Computed properties of VPdTe2S2 (P2/m)

This crystal was derived from PtPdTe2S2 (P2/m; itself made from PdTe2 by substitution) by replacing Pt by V.

Structure relaxed by r2SCAN in the program VASP. Relaxed separately: PBEsol (VASP) and the machine-learned potential PET-OMat-S.

Computing times, on virtual CPUs of a shared Intel Xeon server
Method | k-points | One run
r2SCAN (VASP) | 8×11×6 | 2.7 min on 4 CPUs
PBEsol (VASP) | 8×11×6 | 2.2 min on 2 CPUs
r2SCAN+rVV10 (VASP) | 8×11×6 | 4.3 min on 4 CPUs
PET-OMat-S | n/a | under 1 s on 1 CPU
One run is the wall time to compute the 6-atom cell from scratch, at fixed geometry with those k-points, plus any analysis of its bands, orbitals and charges, which differs between methods.

The formation energy's elemental references include the S8 molecule. The density of states is a broadened average over interpolated bands, and can be 20% or more from the value at the Fermi level itself.

The crystal is monoclinic (P2/m). Its primitive cell in POSCAR format:
VPdTe2S2
1.0
5.9024 0 0.0358
0 3.5441 0
-0.029 0 6.3951
S Pd Te V
2 1 2 1
Direct
0.8107 0 0.3124
0.1893 0 0.6876
0 0.5 0.5
0.2997 0.5 0.1654
0.7003 0.5 0.8346
0 0 0

Formation energy (eV/atom): r2SCAN gives −0.417, PBEsol gives −0.388, PET-OMat-S gives −0.356
Volume per atom (Å³): r2SCAN gives 22.30, PBEsol gives 20.87, PET-OMat-S gives 22.50
Bulk modulus (GPa): PET-OMat-S gives 33
Density of states at E_F (states/eV per atom): r2SCAN gives 0.60, PBEsol gives 0.61

It has no band gap in r2SCAN, and the states at the Fermi level are mainly V d and Pd d.

At 0 K, PET-OMat-S finds a vibration that is very soft or unstable.